Relaxed structures: WTeO6

The crystal structure of WTeO6 was changed from P4mm to P21/c, Fm-3m or R-3. The composition was held, and the atoms and the lattice relaxed within each structure's symmetry.

WTeO6 (P4mm), unstable to distortion according to a learned potential, relaxed in PBEsol (GPAW) (doubtful):
{"group": "P4mm", "cell": {"a": 5.329, "c": 3.815}, "sites": [["O", "1a", 0, 0, 0.5008], ["O", "1b", 0.5, 0.5, 0.4944], ["O", "4d", 0.2497, 0.2497, 0.9933], ["Te", "1b", 0.5, 0.5, 0.9937], ["W", "1a", 0, 0, 0.0378]]}

WTeO6 (P21/c), relaxed in PBEsol (GPAW) (doubtful):
{"group": "P2_1/c", "cell": {"a": 5.108, "b": 5.262, "c": 8.943, "beta": 124.81}, "sites": [["O", "4e", 0.1529, 0.0154, 0.7498], ["O", "4e", 0.2484, 0.7037, 0.5488], ["O", "4e", 0.3486, 0.2019, 0.5478], ["Te", "2b", 0.5, 0, 0], ["W", "2c", 0, 0, 0.5]]}

WTeO6 (Fm-3m), unstable to distortion according to a learned potential, relaxed in PBEsol (GPAW) (doubtful):
{"group": "Fm-3m", "cell": {"a": 7.556}, "sites": [["O", "24e", 0, 0, 0.2501], ["Te", "4b", 0, 0, 0.5], ["W", "4a", 0, 0, 0]]}

WTeO6 (R-3), relaxed in PBEsol (GPAW) (doubtful):
{"group": "R-3", "cell": {"a": 5.074, "c": 13.114}, "sites": [["O", "18f", 0.0003, 0.3952, 0.2504], ["Te", "3b", 0, 0, 0.5], ["W", "3a", 0, 0, 0]]}
